Relaxed structures: TaNbN2

Superlattices of TaNbN2 and TaNbC2 were built with (0001) interfaces. Each has n planes of N and then n of C, and n was varied. Each stands free: its atoms and lattice relaxed, so the two kinds of layer share one in-plane lattice. The two pure crystals are given unstrained, in the same structure.

TaNbN2 (P-6m2), relaxed in rSCAN (VASP):
{"group": "P-6m2", "cell": {"a": 2.943, "c": 11.521}, "sites": [["N", "1c", "1/3", "2/3", 0], ["N", "1d", "1/3", "2/3", 0.5], ["N", "2h", "1/3", "2/3", 0.2493], ["Nb", "2i", "2/3", "1/3", 0.3752], ["Ta", "2i", "2/3", "1/3", 0.1252]]}

TaNbCN (P3m1), 2 + 2 superlattice, relaxed in PBE (VASP):
{"group": "P3m1", "cell": {"a": 3.007, "c": 11.499}, "sites": [["C", "1a", 0, 0, 0.0029], ["C", "1a", 0, 0, 0.7473], ["N", "1a", 0, 0, 0.253], ["N", "1a", 0, 0, 0.4964], ["Nb", "1c", "2/3", "1/3", 0.3755], ["Nb", "1c", "2/3", "1/3", 0.626], ["Ta", "1c", "2/3", "1/3", 0.1241], ["Ta", "1c", "2/3", "1/3", 0.8748]]}

TaNbCN (P3m1), 2 + 2 superlattice, relaxed in rSCAN (VASP):
{"group": "P3m1", "cell": {"a": 2.996, "c": 11.449}, "sites": [["C", "1a", 0, 0, 0.0029], ["C", "1a", 0, 0, 0.7477], ["N", "1a", 0, 0, 0.2526], ["N", "1a", 0, 0, 0.4964], ["Nb", "1c", "2/3", "1/3", 0.3754], ["Nb", "1c", "2/3", "1/3", 0.6261], ["Ta", "1c", "2/3", "1/3", 0.1239], ["Ta", "1c", "2/3", "1/3", 0.8749]]}

TaNbCN (P3m1), 4 + 4 superlattice, relaxed in PBE (VASP):
{"group": "P3m1", "cell": {"a": 3.006, "c": 23.034}, "sites": [["C", "1a", 0, 0, 0.373], ["C", "1a", 0, 0, 0.4995], ["C", "1a", 0, 0, 0.6252], ["C", "1a", 0, 0, 0.752], ["N", "1a", 0, 0, 0.0004], ["N", "1a", 0, 0, 0.1244], ["N", "1a", 0, 0, 0.2477], ["N", "1a", 0, 0, 0.8777], ["Nb", "1c", "2/3", "1/3", 0.1876], ["Nb", "1c", "2/3", "1/3", 0.3127], ["Nb", "1c", "2/3", "1/3", 0.6877], ["Nb", "1c", "2/3", "1/3", 0.8119], ["Ta", "1c", "2/3", "1/3", 0.0628], ["Ta", "1c", "2/3", "1/3", 0.4371], ["Ta", "1c", "2/3", "1/3", 0.5625], ["Ta", "1c", "2/3", "1/3", 0.9375]]}

TaNbC2 (P-6m2), relaxed in PBE (VASP):
{"group": "P-6m2", "cell": {"a": 3.054, "c": 11.513}, "sites": [["C", "1c", "1/3", "2/3", 0], ["C", "1d", "1/3", "2/3", 0.5], ["C", "2h", "1/3", "2/3", 0.2496], ["Nb", "2i", "2/3", "1/3", 0.3752], ["Ta", "2i", "2/3", "1/3", 0.1253]]}
